Computed properties of W2HfS6 (P3m1)

W2HfS6 was modelled from W2SnS6 (P3m1; itself made from WS2 by substitution) by replacing Sn by Hf.

How was it computed?
The geometry is from PBE+D3(BJ) (VASP, 450 eV cutoff) under symmetry constraints.

Computing times, on virtual CPUs of a shared server
Method | k-points | One run
PBE+D3(BJ) (VASP) | 11×11×2 | 4.3 min on 1 CPU
One run is the wall time to compute the 9-atom cell from scratch, at fixed geometry with those k-points, plus any analysis of its bands, orbitals and charges, which differs between methods.

The density of states is a broadened average over interpolated bands, and can be 20% or more from the value at the Fermi level itself. The formation energy's elemental references include the S8 molecule.

Where are the atoms?
The crystal is trigonal, P3m1 (No. 156), with a = 3.264 Å, c = 17.947 Å. Its sites are S 1a (0, 0, 0.4240), 1a (0, 0, 0.2421), 1c (2/3, 1/3, 0.0846), 1c (2/3, 1/3, 0.9137), 1b (1/3, 2/3, 0.7554), 1b (1/3, 2/3, 0.5844); Hf 1b (1/3, 2/3, 0.3329); W 1a (0, 0, 0.9990), 1c (2/3, 1/3, 0.6699).

What does the calculation predict?
Property | PBE+D3(BJ)
Formation energy (eV/atom) | −1.057
Volume per atom (Å³) | 18.40
Density of states at E_F (states/eV per atom) | 0.12

It has no band gap in PBE+D3(BJ), and the states at the Fermi level are mainly Hf d, S p and W d.